Relaxed structures: K2AgLuCl6

Hydrostatic pressure was applied to K2AgLuCl6. The atoms and the lattice relaxed at each pressure.

K2AgLuCl6 (Fm-3m), unstable to distortion according to a learned potential, relaxed in PBE:
{"group": "Fm-3m", "cell": {"a": 10.614}, "sites": [["Ag", "4b", 0, 0, 0.5], ["Cl", "24e", 0, 0, 0.2433], ["K", "8c", 0.25, 0.25, 0.25], ["Lu", "4a", 0, 0, 0]]}

K2AgLuCl6 (Fm-3m), at 1 GPa, relaxed in PBE:
{"group": "Fm-3m", "cell": {"a": 10.488}, "sites": [["Ag", "4b", 0, 0, 0.5], ["Cl", "24e", 0, 0, 0.2444], ["K", "8c", 0.25, 0.25, 0.25], ["Lu", "4a", 0, 0, 0]]}

K2AgLuCl6 (Fm-3m), at 2 GPa, relaxed in PBE:
{"group": "Fm-3m", "cell": {"a": 10.383}, "sites": [["Ag", "4b", 0, 0, 0.5], ["Cl", "24e", 0, 0, 0.2453], ["K", "8c", 0.25, 0.25, 0.25], ["Lu", "4a", 0, 0, 0]]}

K2AgLuCl6 (Fm-3m), at 4 GPa, relaxed in PBE:
{"group": "Fm-3m", "cell": {"a": 10.213}, "sites": [["Ag", "4b", 0, 0, 0.5], ["Cl", "24e", 0, 0, 0.2466], ["K", "8c", 0.25, 0.25, 0.25], ["Lu", "4a", 0, 0, 0]]}
